Relaxed structures: PbSnSTe

In PbSnSTe, every Pb atom was replaced by Ge, Cd or Hg. Each began in the structure of PbSnSTe, and the atoms and the lattice relaxed within its symmetry.

PbSnSTe (Amm2), unstable to distortion according to a learned potential, relaxed in LDA (SIESTA):
{"group": "Amm2", "cell": {"a": 4.429, "b": 4.286, "c": 11.676}, "sites": [["Pb", "2a", 0, 0, 0.1343], ["S", "2a", 0, 0, 0.3663], ["Sn", "2b", 0.5, 0, 0.8753], ["Te", "2b", 0.5, 0, 0.6241]]}

GeSnSTe (Amm2), relaxed in LDA (SIESTA):
{"group": "Amm2", "cell": {"a": 4.135, "b": 4.107, "c": 11.539}, "sites": [["Ge", "2a", 0, 0, 0.1451], ["S", "2a", 0, 0, 0.3512], ["Sn", "2b", 0.5, 0, 0.8818], ["Te", "2b", 0.5, 0, 0.6219]]}

CdSnSTe (Amm2), unstable to distortion according to a learned potential, relaxed in LDA (SIESTA):
{"group": "Amm2", "cell": {"a": 4.144, "b": 3.955, "c": 12.094}, "sites": [["Cd", "2a", 0, 0, 0.1568], ["S", "2a", 0, 0, 0.3641], ["Sn", "2b", 0.5, 0, 0.8701], ["Te", "2b", 0.5, 0, 0.609]]}

HgSnSTe (Amm2), unstable to distortion according to a learned potential, relaxed in LDA (SIESTA):
{"group": "Amm2", "cell": {"a": 4.134, "b": 3.944, "c": 11.992}, "sites": [["Hg", "2a", 0, 0, 0.1492], ["S", "2a", 0, 0, 0.3662], ["Sn", "2b", 0.5, 0, 0.875], ["Te", "2b", 0.5, 0, 0.6096]]}

CdSnSTe (Amm2), held on the lattice of PbSnSTe, relaxed in rev-vdW-DF2 (VASP):
{"group": "Amm2", "cell": {"a": 4.49, "b": 4.371, "c": 12.003}, "sites": [["Cd", "2a", 0, 0, 0.1527], ["S", "2a", 0, 0, 0.3623], ["Sn", "2b", 0.5, 0, 0.8686], ["Te", "2b", 0.5, 0, 0.6164]]}

CdSnSTe (Amm2), held on the lattice of PbSnSTe, relaxed in LDA (SIESTA):
{"group": "Amm2", "cell": {"a": 4.43, "b": 4.281, "c": 11.686}, "sites": [["Cd", "2a", 0, 0, 0.151], ["S", "2a", 0, 0, 0.3635], ["Sn", "2b", 0.5, 0, 0.872], ["Te", "2b", 0.5, 0, 0.6135]]}
